Relaxed structures from a DFT study of vanadium (V, which isn't a vacancy) on Ti's site in TiO2 (P42/mnm)

They can include metastable forms and reference structures, such as a clean host or a free molecule. Learned potentials proposed many of the starting structures, and made any amorphous part.

A periodic cell (O52Ti25V, charge +1), relaxed in r2SCAN:
78
Lattice="9.1927 0 -2.9531 0 4.5963 -8.8593 4.5963 9.1927 0" pbc="T T T"
O 8.304 5.475 -10.436
Ti 6.798 6.973 -10.337
O 10.086 8.299 -10.33
O 8.291 10.097 -10.341
Ti 11.432 11.455 -10.282
O 10.096 12.887 -10.345
Ti 4.597 4.588 -8.861
O 1.386 5.986 -8.86
O 6.006 5.987 -8.872
O 10.576 5.996 -8.862
O 3.186 7.792 -8.861
O 7.793 7.788 -8.869
Ti 9.126 9.2 -8.858
O 5.989 10.587 -8.856
O 7.799 12.385 -8.86
O 12.393 12.394 -8.87
Ti 9.25 4.548 -8.845
Ti 4.567 9.188 -8.829
O 10.591 10.594 -8.847
O 0.889 3.718 -7.44
O 5.498 3.695 -7.375
O 3.701 5.5 -7.388
O 8.295 5.486 -7.396
Ti 2.245 6.868 -7.421
Ti 6.907 6.863 -7.376
Ti 11.511 6.964 -7.427
O 5.491 8.295 -7.385
O 10.085 8.298 -7.389
O 3.693 10.097 -7.38
O 8.29 10.099 -7.374
O 12.899 10.088 -7.363
Ti 6.857 11.515 -7.392
Ti 11.543 11.477 -7.352
O 3.186 3.209 -5.906
O 7.804 3.19 -5.888
Ti 4.582 4.604 -5.945
Ti 9.178 4.593 -5.9
O 5.994 5.996 -5.903
O 10.584 5.996 -5.914
O 3.199 7.804 -5.912
O 7.795 7.79 -5.907
Ti 4.605 9.207 -5.908
Ti 9.189 9.185 -5.924
O 5.984 10.602 -5.909
O 10.605 10.585 -5.891
Ti 11.415 6.864 -4.484
Ti 2.341 2.283 -4.426
Ti 6.793 2.369 -4.41
O 0.895 3.695 -4.444
O 5.48 3.709 -4.421
O 10.09 3.702 -4.433
O 3.686 5.511 -4.439
O 8.295 5.497 -4.432
Ti 6.914 6.866 -4.42
O 5.497 8.292 -4.416
O 10.09 8.295 -4.422
O 8.287 10.093 -4.436
O 8.311 0.876 -4.327
O 5.972 1.413 -2.951
O 3.188 3.205 -2.958
O 7.787 3.205 -2.953
Ti 4.512 4.661 -2.956
O 12.422 7.835 -2.95
Ti 4.661 9.14 -2.951
O 1.385 1.392 -2.949
Ti 9.195 4.57 -2.935
O 5.979 6.005 -2.948
O 10.598 6.007 -2.95
O 3.195 7.808 -2.94
O 7.782 7.802 -2.949
Ti 9.177 9.182 -2.946
V 13.589 9.184 -2.949
O 3.697 0.897 -1.474
Ti 2.268 2.274 -1.463
O 5.476 3.709 -1.485
O 3.683 5.509 -1.466
Ti 6.864 6.907 -1.462
O 5.481 8.305 -1.416

A periodic cell (O52Ti25V, charge -1, atomic moments summing to 1.9 μB), relaxed in r2SCAN:
78
Lattice="9.1927 0 -2.9531 0 4.5963 -8.8593 4.5963 9.1927 0" pbc="T T T"
Ti 11.501 11.496 -10.352
O 8.279 5.512 -10.313
Ti 6.91 6.874 -10.335
O 10.093 8.292 -10.338
O 8.299 10.09 -10.34
O 10.094 12.891 -10.334
V 0.003 4.598 -8.858
Ti 4.594 4.599 -8.855
Ti 9.202 4.587 -8.913
O 1.404 5.997 -8.857
O 5.989 5.999 -8.85
O 10.589 5.996 -8.857
O 3.2 7.795 -8.858
O 7.794 7.801 -8.853
Ti 9.188 9.206 -8.866
O 6.004 10.585 -8.86
O 10.592 10.594 -8.862
O 7.8 12.383 -8.86
O 12.39 12.396 -8.862
Ti 4.609 9.192 -8.84
O 5.495 3.7 -7.385
O 3.695 5.492 -7.38
O 8.293 5.501 -7.378
Ti 2.286 6.895 -7.389
Ti 6.911 6.887 -7.385
O 5.497 8.294 -7.38
O 10.099 8.294 -7.384
O 3.701 10.096 -7.377
O 8.298 10.085 -7.383
O 12.888 10.097 -7.386
Ti 6.879 11.509 -7.376
Ti 11.5 11.486 -7.389
O 0.93 3.665 -7.337
O 3.213 3.186 -5.894
O 7.789 3.21 -5.92
Ti 4.604 4.593 -5.899
Ti 9.193 4.603 -5.934
O 5.995 5.995 -5.905
O 10.594 5.998 -5.906
O 3.2 7.791 -5.906
O 7.798 7.794 -5.906
Ti 4.597 9.187 -5.877
Ti 9.197 9.195 -5.914
O 6.005 10.579 -5.892
O 10.581 10.602 -5.918
O 12.864 10.123 -4.475
Ti 2.297 2.3 -4.424
Ti 6.917 2.28 -4.437
O 0.905 3.692 -4.426
O 5.495 3.703 -4.428
O 10.092 3.693 -4.434
O 3.694 5.495 -4.429
O 8.296 5.495 -4.432
Ti 2.302 6.893 -4.428
Ti 6.886 6.904 -4.43
Ti 11.508 6.892 -4.42
O 5.501 8.288 -4.433
O 10.098 8.296 -4.432
O 8.299 10.089 -4.427
O 5.993 1.406 -2.952
O 7.789 3.202 -2.951
Ti 9.185 4.593 -2.971
O 5.998 5.987 -2.958
O 10.592 5.994 -2.954
O 3.203 7.792 -2.955
O 7.804 7.79 -2.96
O 12.388 7.792 -2.954
Ti 9.198 9.188 -2.956
O 1.402 1.392 -2.95
O 3.2 3.195 -2.949
Ti 4.606 4.584 -2.945
Ti 4.598 9.198 -2.896
O 3.699 0.898 -1.478
Ti 2.294 2.294 -1.463
O 5.494 3.698 -1.471
O 3.699 5.497 -1.474
Ti 6.882 6.907 -1.476
O 5.514 8.275 -1.497

A periodic cell (O52Ti25V, charge -3), relaxed in r2SCAN:
78
Lattice="9.1927 0 -2.9531 0 4.5963 -8.8593 4.5963 9.1927 0" pbc="T T T"
V 9.183 4.619 -11.796
O 8.238 5.545 -10.35
Ti 6.888 6.911 -10.348
O 10.073 8.27 -10.341
O 8.306 10.085 -10.348
Ti 11.476 11.445 -10.343
O 10.08 12.891 -10.337
Ti 9.179 4.571 -8.994
O 1.378 5.982 -8.909
Ti 9.172 9.211 -8.883
O 6.014 10.552 -8.859
O 7.815 12.378 -8.859
O 12.384 12.399 -8.888
Ti 4.598 4.592 -8.85
O 5.976 6.007 -8.849
O 10.58 5.976 -8.846
O 3.182 7.797 -8.822
O 7.773 7.815 -8.849
Ti 4.619 9.215 -8.82
O 10.578 10.596 -8.848
O 5.492 3.714 -7.378
O 3.664 5.482 -7.386
O 8.277 5.503 -7.387
Ti 2.235 6.865 -7.388
Ti 6.901 6.883 -7.389
Ti 11.468 6.885 -7.376
O 5.476 8.293 -7.366
O 10.093 8.29 -7.386
O 3.683 10.108 -7.377
O 8.301 10.082 -7.382
O 12.876 10.104 -7.376
Ti 6.877 11.491 -7.366
Ti 11.521 11.486 -7.378
O 5.528 12.845 -7.44
Ti 9.197 4.596 -5.988
O 3.187 3.192 -5.883
O 7.78 3.213 -5.908
Ti 4.566 4.586 -5.897
O 5.976 5.998 -5.908
O 10.585 6.004 -5.905
O 3.179 7.792 -5.924
O 7.787 7.799 -5.9
Ti 9.177 9.177 -5.922
O 5.983 10.582 -5.904
O 10.575 10.602 -5.931
Ti 4.569 9.142 -5.836
O 8.242 0.948 -4.409
Ti 2.261 2.262 -4.419
Ti 6.862 2.292 -4.436
O 0.888 3.676 -4.433
O 5.473 3.715 -4.428
O 10.095 3.703 -4.437
O 3.684 5.518 -4.428
O 8.287 5.502 -4.438
Ti 6.867 6.871 -4.434
Ti 11.526 6.937 -4.422
O 5.492 8.294 -4.419
O 10.095 8.3 -4.428
O 8.28 10.084 -4.429
O 3.188 3.207 -2.976
O 7.763 3.229 -2.963
Ti 9.174 4.6 -3.002
O 10.59 5.997 -2.968
O 3.191 7.803 -2.953
O 7.791 7.795 -2.963
O 1.39 1.388 -2.919
O 5.966 1.414 -2.948
Ti 4.591 4.603 -2.934
O 5.988 5.993 -2.949
O 12.378 7.827 -2.927
Ti 9.185 9.194 -2.949
Ti 4.606 9.214 -2.817
O 3.695 0.911 -1.477
Ti 2.335 2.354 -1.455
O 5.46 3.706 -1.47
O 3.682 5.513 -1.465
Ti 6.9 6.931 -1.468
O 5.515 8.25 -1.431

A periodic cell (O52Ti25V, charge -3, atomic moments summing to 3.7 μB), relaxed in r2SCAN:
78
Lattice="9.1927 0 -2.9531 0 4.5963 -8.8593 4.5963 9.1927 0" pbc="T T T"
Ti 11.48 11.471 -10.369
O 8.262 5.532 -10.296
Ti 6.898 6.868 -10.347
O 10.091 8.296 -10.332
O 8.306 10.093 -10.34
O 10.089 12.891 -10.332
Ti 4.603 4.597 -8.854
Ti 9.179 4.577 -8.945
O 1.413 6.014 -8.867
O 10.589 5.993 -8.855
O 3.208 7.797 -8.852
O 7.785 7.808 -8.85
Ti 9.186 9.207 -8.875
O 6.005 10.578 -8.859
O 10.587 10.594 -8.852
O 7.808 12.38 -8.86
O 12.388 12.396 -8.862
O 5.986 6.004 -8.84
Ti 4.616 9.206 -8.834
O 5.497 3.7 -7.384
O 3.695 5.487 -7.376
O 8.293 5.505 -7.378
Ti 2.271 6.871 -7.395
Ti 6.918 6.905 -7.384
O 5.5 8.294 -7.378
O 10.093 8.287 -7.381
O 3.699 10.088 -7.378
O 8.294 10.084 -7.378
O 12.894 10.098 -7.385
Ti 6.892 11.506 -7.365
Ti 11.509 11.495 -7.394
O 0.935 3.667 -7.347
Ti 9.219 4.611 -5.952
O 3.215 3.184 -5.89
O 7.789 3.216 -5.92
Ti 4.591 4.589 -5.894
O 5.997 5.996 -5.909
O 10.59 5.995 -5.904
O 3.203 7.794 -5.903
O 7.796 7.792 -5.9
Ti 4.575 9.168 -5.864
Ti 9.21 9.2 -5.921
O 6.004 10.575 -5.894
O 10.58 10.604 -5.917
O 12.862 10.125 -4.464
Ti 2.282 2.28 -4.422
Ti 6.914 2.293 -4.446
O 0.899 3.69 -4.425
O 5.503 3.707 -4.432
O 10.092 3.7 -4.433
O 3.699 5.5 -4.429
O 8.291 5.494 -4.431
Ti 2.293 6.883 -4.433
Ti 6.879 6.883 -4.431
Ti 11.534 6.931 -4.424
O 5.502 8.287 -4.432
O 10.099 8.301 -4.433
O 8.293 10.085 -4.425
O 5.987 1.409 -2.954
O 3.206 3.196 -2.959
Ti 9.184 4.592 -2.98
O 6.007 5.981 -2.96
O 10.584 5.991 -2.959
O 3.206 7.796 -2.957
O 7.808 7.784 -2.967
Ti 9.19 9.189 -2.959
O 1.405 1.391 -2.946
O 7.787 3.209 -2.948
Ti 4.599 4.574 -2.94
O 12.38 7.777 -2.94
Ti 4.609 9.207 -2.869
O 3.707 0.9 -1.479
O 5.486 3.695 -1.47
O 3.704 5.495 -1.478
Ti 6.887 6.915 -1.471
O 5.529 8.255 -1.512
Ti 2.311 2.314 -1.445
V 0.003 0.002 0

A periodic cell (O52Ti25V, charge -2, atomic moments summing to 2.8 μB), relaxed in r2SCAN:
78
Lattice="9.1927 0 -2.9531 0 4.5963 -8.8593 4.5963 9.1927 0" pbc="T T T"
Ti 11.503 11.493 -10.356
O 8.261 5.528 -10.299
Ti 6.913 6.872 -10.339
O 10.094 8.295 -10.336
O 8.302 10.087 -10.342
O 10.09 12.893 -10.333
V 0.002 4.596 -8.859
Ti 4.596 4.598 -8.853
Ti 9.191 4.593 -8.939
O 1.417 6.012 -8.859
O 10.595 5.997 -8.856
O 3.206 7.8 -8.856
Ti 9.187 9.207 -8.871
O 6.004 10.584 -8.858
O 10.588 10.589 -8.858
O 7.805 12.385 -8.859
O 12.391 12.39 -8.864
O 5.981 6.003 -8.844
O 7.789 7.806 -8.847
Ti 4.611 9.19 -8.836
O 0.934 3.668 -7.35
O 5.498 3.7 -7.384
O 3.699 5.492 -7.377
O 8.29 5.501 -7.381
Ti 2.28 6.888 -7.394
Ti 6.912 6.888 -7.382
O 5.497 8.295 -7.375
O 10.098 8.29 -7.382
O 3.699 10.089 -7.375
O 8.297 10.086 -7.379
O 12.889 10.096 -7.383
Ti 6.88 11.508 -7.376
Ti 11.505 11.481 -7.393
O 3.211 3.192 -5.89
O 7.791 3.206 -5.923
Ti 4.6 4.589 -5.896
Ti 9.2 4.601 -5.944
O 5.993 5.993 -5.905
O 10.592 5.993 -5.911
O 3.201 7.795 -5.901
O 7.801 7.795 -5.906
Ti 4.592 9.187 -5.868
Ti 9.198 9.199 -5.916
O 6.002 10.582 -5.888
O 10.583 10.597 -5.922
O 12.86 10.121 -4.462
Ti 2.29 2.306 -4.421
Ti 6.915 2.281 -4.435
O 0.905 3.693 -4.429
O 5.496 3.702 -4.432
O 10.094 3.7 -4.436
O 3.696 5.498 -4.43
O 8.296 5.494 -4.436
Ti 2.301 6.893 -4.429
Ti 6.883 6.901 -4.431
Ti 11.513 6.899 -4.419
O 5.504 8.288 -4.43
O 10.095 8.296 -4.434
O 8.295 10.089 -4.428
O 5.988 1.403 -2.953
O 3.204 3.199 -2.953
O 7.789 3.205 -2.954
Ti 9.183 4.597 -2.974
O 6.004 5.982 -2.965
O 10.588 5.989 -2.955
O 3.199 7.792 -2.956
O 7.812 7.785 -2.967
O 12.376 7.776 -2.951
Ti 9.196 9.189 -2.958
O 1.402 1.399 -2.947
Ti 4.606 4.581 -2.941
Ti 4.605 9.194 -2.872
O 3.703 0.896 -1.478
Ti 2.29 2.296 -1.455
O 5.491 3.702 -1.47
O 3.7 5.494 -1.476
Ti 6.879 6.913 -1.474
O 5.533 8.26 -1.511

A periodic cell (O52Ti25V, atomic moments summing to 1 μB), relaxed in r2SCAN:
78
Lattice="9.1927 0 -2.9531 0 4.5963 -8.8593 4.5963 9.1927 0" pbc="T T T"
O 8.284 5.512 -10.331
Ti 6.872 6.894 -10.331
O 10.082 8.298 -10.342
O 8.289 10.099 -10.34
Ti 11.443 11.444 -10.295
O 10.094 12.899 -10.344
Ti 4.582 4.59 -8.851
Ti 9.173 4.609 -8.898
O 1.361 5.977 -8.866
O 5.986 6.003 -8.859
O 10.58 6.006 -8.856
O 3.177 7.788 -8.864
O 7.785 7.803 -8.86
Ti 9.158 9.173 -8.862
O 5.986 10.597 -8.859
O 10.581 10.604 -8.862
O 7.79 12.39 -8.863
O 12.384 12.4 -8.866
Ti 4.556 9.18 -8.843
O 0.896 3.713 -7.381
O 5.49 3.707 -7.383
O 3.684 5.497 -7.386
O 8.282 5.506 -7.378
Ti 2.241 6.862 -7.419
Ti 6.883 6.885 -7.372
O 5.485 8.302 -7.387
O 10.088 8.305 -7.385
O 3.683 10.106 -7.392
O 8.287 10.098 -7.385
O 12.877 10.102 -7.391
Ti 6.867 11.499 -7.389
Ti 11.52 11.496 -7.365
O 3.189 3.205 -5.907
O 7.787 3.209 -5.907
Ti 4.59 4.598 -5.909
Ti 9.194 4.585 -5.94
O 5.985 6.005 -5.904
O 10.583 6.007 -5.906
O 3.187 7.799 -5.922
O 7.787 7.802 -5.909
Ti 4.615 9.193 -5.882
Ti 9.185 9.204 -5.912
O 5.984 10.602 -5.909
O 10.587 10.604 -5.907
Ti 2.336 6.936 -4.471
Ti 11.44 6.859 -4.481
Ti 2.312 2.32 -4.432
Ti 6.881 2.287 -4.417
O 0.893 3.704 -4.427
O 5.486 3.709 -4.427
O 10.084 3.701 -4.433
O 3.686 5.506 -4.43
O 8.287 5.509 -4.43
Ti 6.906 6.891 -4.423
O 5.489 8.299 -4.437
O 10.093 8.303 -4.428
O 8.287 10.1 -4.432
O 12.887 10.109 -4.438
O 1.388 1.401 -2.96
O 5.987 1.411 -2.954
O 3.186 3.203 -2.951
O 7.782 3.211 -2.953
Ti 9.172 4.585 -2.973
O 5.983 6.003 -2.953
O 10.594 6.017 -2.956
O 3.192 7.804 -2.951
O 7.786 7.803 -2.955
O 12.43 7.854 -2.954
V 13.689 9.111 -2.955
Ti 4.589 4.599 -2.943
Ti 4.601 9.197 -2.92
Ti 9.181 9.181 -2.95
O 3.685 0.9 -1.479
Ti 2.271 2.273 -1.475
O 5.482 3.703 -1.477
O 3.684 5.513 -1.471
Ti 6.877 6.889 -1.469
O 5.491 8.304 -1.48

A periodic cell (O128Ti63V, charge +1), relaxed in r2SCAN:
192
Lattice="-9.1927 -9.1927 0 9.1927 -9.1927 0 0 -9.1927 11.8124" pbc="T T T"
O 1.371 -17.003 -0.001
O -1.416 -15.183 0
O 3.18 -15.198 -0.001
Ti -0.012 -13.789 0.001
O 5.993 -12.385 0
O -6.003 -10.593 0
O -1.408 -10.59 -0.001
O 7.817 -10.552 0
Ti -4.604 -9.19 0.002
Ti -0.013 -9.187 0.002
Ti 4.585 -9.194 0.003
V 8.986 -9.208 0.002
O -3.207 -7.794 -0.001
O 5.973 -7.785 0
O -1.409 -5.994 -0.001
Ti -4.621 -4.622 0.001
Ti -0.019 -4.594 0
Ti 4.52 -4.533 0.001
O 1.389 -3.2 0
O -0.892 -17.512 1.377
Ti 2.246 -16.127 1.45
O -8.325 -10.075 1.414
Ti -2.381 -16.015 1.472
O -3.715 -14.678 1.469
O 0.888 -14.69 1.476
O -5.517 -12.881 1.486
O -0.913 -12.89 1.477
O 3.686 -12.891 1.473
Ti -6.934 -11.462 1.468
Ti -2.309 -11.491 1.469
Ti 2.288 -11.49 1.472
Ti 6.832 -11.545 1.526
O -3.706 -10.092 1.479
O 0.89 -10.092 1.476
O 5.494 -10.098 1.468
O -5.507 -8.295 1.478
O -0.91 -8.293 1.478
O 3.687 -8.293 1.478
Ti -2.307 -6.894 1.476
Ti 2.287 -6.893 1.471
O -3.709 -5.496 1.477
O 0.888 -5.495 1.478
O -0.915 -3.691 1.471
O -3.192 -16.997 2.933
O 1.37 -17 2.946
O -1.402 -15.203 2.936
Ti 4.538 -13.82 2.947
O -7.815 -12.377 2.948
O -6.019 -10.582 2.95
O 7.784 -10.588 2.935
Ti -0.003 -9.198 2.947
Ti 0.031 -18.439 2.968
O 3.181 -15.194 2.952
Ti -4.616 -13.787 2.976
Ti -0.005 -13.787 2.951
O -3.212 -12.391 2.951
O 1.388 -12.389 2.952
O 5.983 -12.392 2.958
O -1.409 -10.591 2.952
O 3.192 -10.594 2.951
Ti -4.61 -9.19 2.952
Ti 4.584 -9.198 2.953
O -3.206 -7.794 2.955
O 1.388 -7.793 2.952
O -1.409 -5.993 2.954
O 3.189 -5.992 2.951
Ti -0.009 -4.597 2.954
O 0.887 -19.289 4.415
O -0.905 -17.497 4.408
O 3.683 -17.484 4.431
Ti -2.29 -16.107 4.42
Ti 2.288 -16.084 4.426
O -3.704 -14.692 4.425
O 0.889 -14.691 4.428
O 5.486 -14.691 4.425
O -5.506 -12.89 4.432
O -0.914 -12.892 4.427
O 3.687 -12.893 4.431
O 8.281 -12.887 4.43
Ti -6.889 -11.507 4.428
Ti -2.313 -11.493 4.416
Ti 2.287 -11.489 4.431
O -3.709 -10.094 4.43
O 0.889 -10.09 4.434
O 5.489 -10.093 4.428
O -0.908 -8.293 4.433
O 3.692 -8.291 4.423
Ti -2.31 -6.892 4.429
Ti 2.29 -6.894 4.424
O 0.891 -5.494 4.428
Ti 6.902 -11.476 4.452
O 1.387 -21.581 5.903
O -1.404 -19.782 5.908
O 3.185 -19.781 5.903
Ti -0.017 -18.362 5.921
Ti 4.589 -18.383 5.906
O -3.203 -16.989 5.899
O 1.386 -16.989 5.905
O 5.991 -16.989 5.91
O -6.005 -15.19 5.909
O -1.406 -15.194 5.899
O 3.188 -15.188 5.901
O 7.788 -15.195 5.913
Ti -4.587 -13.8 5.921
Ti -0.014 -13.788 5.905
Ti 4.607 -13.8 5.892
Ti 9.179 -13.79 5.91
O -3.206 -12.389 5.909
O 1.387 -12.388 5.907
O 5.988 -12.39 5.902
O -1.405 -10.587 5.903
O 3.185 -10.59 5.909
Ti -0.015 -9.169 5.894
Ti 4.588 -9.193 5.909
O 1.388 -7.796 5.906
O -0.913 -22.087 7.386
Ti -2.309 -20.688 7.393
Ti 2.286 -20.681 7.377
O -3.707 -19.288 7.382
O 0.888 -19.283 7.377
O -5.508 -17.485 7.382
O -0.91 -17.486 7.379
O 3.692 -17.483 7.389
Ti -6.902 -16.084 7.381
Ti -2.31 -16.085 7.381
Ti 2.288 -16.084 7.381
Ti 6.906 -16.109 7.393
O -8.302 -14.692 7.384
O -3.707 -14.69 7.386
O 0.891 -14.685 7.384
O 5.49 -14.692 7.386
O -5.507 -12.893 7.38
O -0.913 -12.885 7.382
O 3.688 -12.891 7.379
Ti -2.293 -11.471 7.359
Ti 2.304 -11.508 7.384
O -3.704 -10.091 7.385
O 0.888 -10.097 7.397
O -0.903 -8.305 7.404
Ti 4.581 -13.787 8.836
Ti 0.036 -9.248 8.85
Ti -0.004 -22.984 8.865
O -3.211 -21.584 8.859
O 1.388 -21.582 8.858
O -1.409 -19.785 8.859
O 3.192 -19.786 8.858
Ti -4.608 -18.385 8.862
Ti -0.003 -18.391 8.868
Ti 4.582 -18.387 8.863
O -7.821 -17.001 8.865
O -3.207 -16.987 8.855
O 1.387 -16.986 8.856
O 6.002 -16.996 8.878
O -6.011 -15.194 8.861
O -1.41 -15.185 8.856
O 3.19 -15.184 8.858
O 7.792 -15.204 8.876
Ti -4.652 -13.817 8.866
Ti -0.011 -13.787 8.861
O -3.211 -12.391 8.854
O 1.378 -12.378 8.863
O -1.409 -10.587 8.877
O 3.176 -10.583 8.862
O 0.888 -23.883 10.338
O -0.913 -22.083 10.335
O 3.686 -22.084 10.338
Ti -2.309 -20.684 10.339
Ti 2.288 -20.683 10.334
O -3.706 -19.285 10.334
O 0.889 -19.284 10.335
O 5.493 -19.29 10.345
O -5.507 -17.488 10.335
O -0.91 -17.486 10.334
O 3.687 -17.485 10.335
Ti -2.308 -16.086 10.333
Ti 2.287 -16.085 10.332
Ti 6.812 -16.017 10.344
O -3.709 -14.688 10.334
O 0.887 -14.687 10.334
O 5.477 -14.679 10.343
O -0.915 -12.883 10.342
O 3.677 -12.881 10.326
Ti -2.362 -11.541 10.288
Ti 2.261 -11.464 10.343
O 8.301 -17.513 10.435
Ti -6.939 -16.127 10.356
O 0.869 -10.077 10.399
O -3.218 -21.581 11.811
O 1.386 -21.582 11.811
O 3.187 -19.784 11.811
O 1.388 -16.986 11.81
O 3.185 -15.179 11.811

A periodic cell (O128Ti63V, charge -1, atomic moments summing to 1.9 μB), relaxed in r2SCAN:
192
Lattice="-9.1927 -9.1927 0 9.1927 -9.1927 0 0 -9.1927 11.8124" pbc="T T T"
O -1.4 -15.184 0.001
Ti -0.003 -13.791 -0.001
O -3.196 -12.389 0
O 1.398 -12.393 0
O -5.991 -10.593 0
O -1.397 -10.591 0
O 3.2 -10.591 0
Ti -4.599 -9.195 0.002
Ti 0 -9.193 0
O -7.792 -7.792 0
O -3.199 -7.795 0
O 1.398 -7.796 0
O 5.991 -7.793 0.001
O -5.994 -5.995 0.001
O -1.398 -5.994 0.001
O 3.196 -5.997 0.001
Ti -4.596 -4.596 0
Ti 0.004 -4.595 0.002
Ti 4.597 -4.597 0
O -3.197 -3.198 0
O 1.4 -3.202 0
O -1.401 -1.401 0.001
V 0.001 0 0
O -0.915 -17.47 1.497
Ti -2.283 -16.104 1.475
Ti 2.287 -16.092 1.471
O -3.694 -14.69 1.477
O 0.897 -14.69 1.476
O -5.493 -12.892 1.478
O -0.899 -12.889 1.476
O 3.696 -12.889 1.476
Ti -6.91 -11.474 1.478
Ti -2.298 -11.492 1.477
Ti 2.297 -11.49 1.477
Ti 6.901 -11.482 1.47
O -8.264 -10.121 1.521
O -3.694 -10.092 1.476
O 0.9 -10.093 1.477
O 5.497 -10.091 1.476
O -5.499 -8.297 1.477
O -0.9 -8.293 1.477
O 3.696 -8.294 1.476
Ti -2.297 -6.895 1.478
Ti 2.3 -6.895 1.478
O -3.696 -5.497 1.475
O 0.9 -5.498 1.476
O -0.896 -3.694 1.477
Ti 0.008 -18.392 2.902
Ti -4.594 -13.79 2.939
O -3.203 -16.985 2.958
O 1.396 -16.984 2.953
O -1.4 -15.183 2.958
O 3.2 -15.188 2.953
Ti -0.003 -13.791 2.954
Ti 4.597 -13.789 2.957
O -7.786 -12.404 2.962
O -3.195 -12.389 2.954
O 1.397 -12.391 2.952
O 5.994 -12.393 2.953
O -5.98 -10.6 2.962
O -1.397 -10.591 2.954
O 3.199 -10.59 2.952
O 7.793 -10.587 2.953
Ti -4.599 -9.196 2.953
Ti -0.001 -9.192 2.963
Ti 4.598 -9.191 2.953
O -3.2 -7.795 2.952
O 1.398 -7.795 2.954
O -1.397 -5.994 2.952
O 3.197 -5.997 2.954
Ti 0.004 -4.594 2.953
O 0.906 -19.289 4.428
O -0.901 -17.483 4.43
O 3.695 -17.488 4.429
Ti -2.291 -16.094 4.43
Ti 2.3 -16.086 4.422
O -3.694 -14.691 4.431
O 0.9 -14.689 4.429
O 5.496 -14.689 4.431
O -5.492 -12.892 4.433
O -0.898 -12.888 4.431
O 3.695 -12.888 4.429
O 8.295 -12.888 4.429
Ti -6.894 -11.491 4.431
Ti -2.298 -11.49 4.433
Ti 2.295 -11.488 4.429
Ti 6.894 -11.492 4.421
O -3.692 -10.09 4.432
O 0.898 -10.091 4.433
O 5.496 -10.092 4.429
O -0.899 -8.294 4.433
O 3.695 -8.294 4.431
Ti -2.296 -6.896 4.428
Ti 2.297 -6.896 4.434
O 0.897 -5.5 4.432
O -1.399 -19.785 5.903
Ti 0.001 -18.385 5.873
O -3.199 -16.988 5.909
O 1.4 -16.985 5.904
O 5.991 -16.985 5.903
O -5.995 -15.189 5.908
O -1.397 -15.186 5.909
O 3.197 -15.188 5.905
O 7.793 -15.184 5.904
Ti -4.593 -13.791 5.897
Ti 0.001 -13.789 5.906
Ti 4.594 -13.787 5.916
O -7.792 -12.395 5.909
O -3.196 -12.39 5.908
O 1.398 -12.393 5.904
O 5.996 -12.389 5.905
O -5.99 -10.594 5.91
O -1.399 -10.594 5.91
O 3.2 -10.591 5.904
Ti -4.596 -9.193 5.907
Ti 0 -9.194 5.94
Ti 4.597 -9.193 5.906
O 1.4 -7.794 5.91
Ti 0 -4.597 5.906
O -0.897 -22.079 7.381
Ti -2.297 -20.683 7.379
Ti 2.297 -20.683 7.385
O -3.694 -19.284 7.382
O 0.9 -19.285 7.38
O -5.495 -17.486 7.384
O -0.897 -17.488 7.38
O 3.693 -17.488 7.382
Ti -6.893 -16.087 7.391
Ti -2.295 -16.091 7.384
Ti 2.299 -16.089 7.38
Ti 6.895 -16.089 7.383
O -8.295 -14.691 7.384
O -3.694 -14.691 7.384
O 0.899 -14.691 7.382
O 5.493 -14.687 7.38
O -5.495 -12.89 7.382
O -0.899 -12.89 7.384
O 3.695 -12.888 7.382
Ti -2.299 -11.493 7.392
Ti 2.292 -11.485 7.383
O -3.694 -10.091 7.384
O 0.902 -10.095 7.383
O -0.905 -8.289 7.385
Ti 0.002 -18.387 8.85
Ti -0.003 -22.985 8.859
O -3.196 -21.581 8.859
O 1.398 -21.585 8.861
O -1.397 -19.784 8.859
O 3.2 -19.784 8.861
Ti -4.597 -18.389 8.86
Ti 4.6 -18.383 8.86
O -7.792 -16.991 8.861
O -3.198 -16.989 8.861
O 1.398 -16.988 8.859
O 5.981 -16.979 8.851
O -5.994 -15.186 8.86
O -1.396 -15.188 8.861
O 3.196 -15.19 8.859
O 7.786 -15.175 8.851
Ti -4.596 -13.789 8.856
Ti 0.004 -13.789 8.859
Ti 4.596 -13.789 8.873
O -3.2 -12.391 8.86
O 1.401 -12.397 8.855
O -1.395 -10.594 8.86
O 3.204 -10.594 8.855
Ti -0.005 -9.187 8.912
O 0.896 -23.884 10.336
O -0.899 -22.081 10.337
O 3.697 -22.082 10.338
Ti -2.299 -20.684 10.335
Ti 2.298 -20.683 10.336
O -3.695 -19.285 10.337
O 0.901 -19.286 10.336
O 5.5 -19.282 10.336
O -5.496 -17.488 10.337
O -0.899 -17.486 10.336
O 3.695 -17.486 10.337
O 8.264 -17.458 10.291
Ti -6.9 -16.095 10.343
Ti -2.296 -16.089 10.336
Ti 2.299 -16.087 10.336
Ti 6.912 -16.104 10.335
O -3.695 -14.69 10.337
O 0.9 -14.69 10.337
O 5.493 -14.687 10.335
O -0.896 -12.889 10.337
O 3.695 -12.888 10.336
Ti -2.285 -11.486 10.342
Ti 2.284 -11.477 10.338
O 0.915 -10.109 10.316
Ti 4.599 -18.383 11.811
